Relaxed structures: CaGa2P2

Hydrostatic pressure was applied to CaGa2P2. The atoms and the lattice relaxed at each pressure.

CaGa2P2 (P63/mmc), relaxed in PBE (VASP):
{"group": "P6_3/mmc", "cell": {"a": 3.869, "c": 16.533}, "sites": [["Ca", "2a", 0, 0, 0], ["Ga", "4f", "1/3", "2/3", 0.1751], ["P", "4f", "1/3", "2/3", 0.6145]]}

CaGa2P2 (P63/mmc), relaxed in WC (GPAW):
{"group": "P6_3/mmc", "cell": {"a": 3.839, "c": 16.362}, "sites": [["Ca", "2a", 0, 0, 0], ["Ga", "4f", "1/3", "2/3", 0.1752], ["P", "4f", "1/3", "2/3", 0.6137]]}

CaGa2P2 (P63/mmc), relaxed in r2SCAN (VASP):
{"group": "P6_3/mmc", "cell": {"a": 3.839, "c": 16.413}, "sites": [["Ca", "2a", 0, 0, 0], ["Ga", "4f", "1/3", "2/3", 0.1755], ["P", "4f", "1/3", "2/3", 0.6156]]}

CaGa2P2 (P63/mmc), relaxed in LDA (CP2K):
{"group": "P6_3/mmc", "cell": {"a": 3.795, "c": 16.111}, "sites": [["Ca", "2a", 0, 0, 0], ["Ga", "4f", "1/3", "2/3", 0.175], ["P", "4f", "1/3", "2/3", 0.6143]]}

CaGa2P2 (P63/mmc), at 1 GPa, relaxed in PBE (VASP):
{"group": "P6_3/mmc", "cell": {"a": 3.851, "c": 16.441}, "sites": [["Ca", "2a", 0, 0, 0], ["Ga", "4f", "1/3", "2/3", 0.1751], ["P", "4f", "1/3", "2/3", 0.6144]]}

CaGa2P2 (P63/mmc), at 1 GPa, relaxed in LDA (CP2K):
{"group": "P6_3/mmc", "cell": {"a": 3.779, "c": 16.025}, "sites": [["Ca", "2a", 0, 0, 0], ["Ga", "4f", "1/3", "2/3", 0.175], ["P", "4f", "1/3", "2/3", 0.6142]]}

CaGa2P2 (P63/mmc), at 2 GPa, relaxed in PBE (VASP):
{"group": "P6_3/mmc", "cell": {"a": 3.833, "c": 16.355}, "sites": [["Ca", "2a", 0, 0, 0], ["Ga", "4f", "1/3", "2/3", 0.1751], ["P", "4f", "1/3", "2/3", 0.6142]]}

CaGa2P2 (P63/mmc), at 2 GPa, relaxed in LDA (CP2K):
{"group": "P6_3/mmc", "cell": {"a": 3.765, "c": 15.946}, "sites": [["Ca", "2a", 0, 0, 0], ["Ga", "4f", "1/3", "2/3", 0.1749], ["P", "4f", "1/3", "2/3", 0.614]]}

CaGa2P2 (P63/mmc), at 3 GPa, relaxed in PBE (VASP):
{"group": "P6_3/mmc", "cell": {"a": 3.817, "c": 16.275}, "sites": [["Ca", "2a", 0, 0, 0], ["Ga", "4f", "1/3", "2/3", 0.175], ["P", "4f", "1/3", "2/3", 0.6141]]}

CaGa2P2 (P63/mmc), at 3 GPa, relaxed in WC (GPAW):
{"group": "P6_3/mmc", "cell": {"a": 3.793, "c": 16.121}, "sites": [["Ca", "2a", 0, 0, 0], ["Ga", "4f", "1/3", "2/3", 0.1751], ["P", "4f", "1/3", "2/3", 0.6131]]}

CaGa2P2 (P63/mmc), at 3 GPa, relaxed in r2SCAN (VASP):
{"group": "P6_3/mmc", "cell": {"a": 3.793, "c": 16.183}, "sites": [["Ca", "2a", 0, 0, 0], ["Ga", "4f", "1/3", "2/3", 0.1754], ["P", "4f", "1/3", "2/3", 0.6152]]}

CaGa2P2 (P63/mmc), at 3 GPa, relaxed in LDA (CP2K):
{"group": "P6_3/mmc", "cell": {"a": 3.751, "c": 15.872}, "sites": [["Ca", "2a", 0, 0, 0], ["Ga", "4f", "1/3", "2/3", 0.1749], ["P", "4f", "1/3", "2/3", 0.6138]]}
